Computed properties of W3ZrS6Se2 (Imm2)

W3ZrS6Se2 was derived from W3MoS6Se2 (Imm2; itself made from WS2 by substitution) by replacing Mo by Zr.

We optimised the atoms and lattice with plane-wave PBE+D3(BJ) in VASP, keeping the symmetry.

Computing times, on virtual CPUs of a shared server
Method | k-points | One run
PBE+D3(BJ) (VASP) | 9×9×9 | 3.2 min on 8 CPUs
One run is the wall time to compute the 12-atom cell from scratch, at fixed geometry with those k-points, plus any analysis of its bands, orbitals and charges, which differs between methods.

The density of states is a broadened average over interpolated bands, and can be 20% or more from the value at the Fermi level itself. The formation energy's elemental references include the S8 molecule.

The crystal is orthorhombic (Imm2). Its primitive cell in extended XYZ format, in Å:
12
Lattice="0 -3.2627 0 -5.6973 0 0 -2.8486 1.6313 -12.1968" pbc="T T T"
S -4.651 -1.631 -1.537
S -6.658 -1.631 -4.593
S -7.5 0 -10.66
S -3.81 0 -7.604
S -1.948 0 -1.646
S -4.797 -1.631 -10.551
Se -6.667 -1.631 -7.805
Se -3.818 0 -4.392
Zr -1.01 -1.631 0
W -3.731 0 0
W -1.918 0 -6.096
W -4.767 -1.631 -6.101

Property | PBE+D3(BJ)
Formation energy (eV/atom) | −0.922
Volume per atom (Å³) | 18.89
Density of states within 0.4 eV of E_F (states/eV per atom) | 0.31

It has no band gap in PBE+D3(BJ), and the states at the Fermi level are mainly W d and S p.